Relaxed structures: CdSe

In CdSe, every Cd atom was replaced by Mg, Zn, Hg or Pb. Each began in the structure of CdSe, and the atoms and the lattice relaxed within its symmetry.

ZnSe (F-43m), relaxed in PBEsol+D3(BJ) (SIESTA):
{"group": "F-43m", "cell": {"a": 5.583}, "sites": [["Se", "4d", 0.25, 0.25, 0.75], ["Zn", "4a", 0, 0, 0]]}

HgSe (F-43m), relaxed in PBEsol+D3(BJ) (SIESTA):
{"group": "F-43m", "cell": {"a": 6.05}, "sites": [["Hg", "4a", 0, 0, 0], ["Se", "4d", 0.25, 0.25, 0.75]]}

PbSe (F-43m), unstable to distortion according to a learned potential, relaxed in PBEsol (Quantum ESPRESSO):
{"group": "F-43m", "cell": {"a": 6.777}, "sites": [["Pb", "4a", 0, 0, 0], ["Se", "4d", 0.25, 0.25, 0.75]]}

PbSe (F-43m), unstable to distortion according to a learned potential, relaxed in LDA (VASP):
{"group": "F-43m", "cell": {"a": 6.727}, "sites": [["Pb", "4a", 0, 0, 0], ["Se", "4d", 0.25, 0.25, 0.75]]}

PbSe (F-43m), unstable to distortion according to a learned potential, relaxed in PBEsol+D3(BJ) (SIESTA):
{"group": "F-43m", "cell": {"a": 6.79}, "sites": [["Pb", "4a", 0, 0, 0], ["Se", "4d", 0.25, 0.25, 0.75]]}

HgSe (F-43m), held on the lattice of CdSe, relaxed in PBEsol+D3(BJ) (SIESTA):
{"group": "F-43m", "cell": {"a": 6.004}, "sites": [["Hg", "4a", 0, 0, 0], ["Se", "4d", 0.25, 0.25, 0.75]]}
